Relaxed structures: Fe2O3

In Fe2O3, one Fe atom in 16 was replaced by Mg, Zn or Pb. All runs used one cell of 40 atoms, in which the atoms and the lattice relaxed.

Zn substituting for Fe in Fe2O3 (R-3c), 1 in 16, spin-polarized, relaxed in PBEsol:
{"group": "R3", "cell": {"a": 9.457, "c": 13.177}, "sites": [["Fe", "3a", 0, 0, 0.3393], ["Fe", "3a", 0, 0, 0.6575], ["Fe", "3a", 0, 0, 0.8491], ["Fe", "9b", 0.0025, 0.5024, 0.1557], ["Fe", "9b", 0.0077, 0.5025, 0.346], ["Fe", "9b", 0.168, 0.3378, 0.1788], ["Fe", "9b", 0.1699, 0.8283, 0.9873], ["O", "9b", 0.0004, 0.6574, 0.7501], ["O", "9b", 0.0021, 0.344, 0.2506], ["O", "9b", 0.0061, 0.8416, 0.2507], ["O", "9b", 0.0088, 0.8343, 0.5847], ["O", "9b", 0.0137, 0.1938, 0.0795], ["O", "9b", 0.1566, 0.0024, 0.7539], ["O", "9b", 0.1648, 0.6778, 0.5863], ["O", "9b", 0.1692, 0.495, 0.0829], ["Zn", "3a", 0, 0, 0.1345]]}

Pb substituting for Fe in Fe2O3 (R-3c), 1 in 16, spin-polarized, relaxed in PBEsol:
{"group": "R3", "cell": {"a": 9.7, "c": 13.3}, "sites": [["Fe", "3a", 0, 0, 0.3468], ["Fe", "3a", 0, 0, 0.6598], ["Fe", "3a", 0, 0, 0.8479], ["Fe", "9b", 0.0065, 0.5082, 0.1579], ["Fe", "9b", 0.0149, 0.5075, 0.347], ["Fe", "9b", 0.1712, 0.8246, 0.9758], ["Fe", "9b", 0.1742, 0.3519, 0.1765], ["O", "9b", 0.0023, 0.6619, 0.755], ["O", "9b", 0.0088, 0.8363, 0.587], ["O", "9b", 0.0117, 0.3205, 0.5822], ["O", "9b", 0.0127, 0.2145, 0.0806], ["O", "9b", 0.0211, 0.851, 0.2499], ["O", "9b", 0.1552, 0.0043, 0.7557], ["O", "9b", 0.1615, 0.0009, 0.4198], ["O", "9b", 0.171, 0.6854, 0.5861], ["Pb", "3a", 0, 0, 0.1252]]}
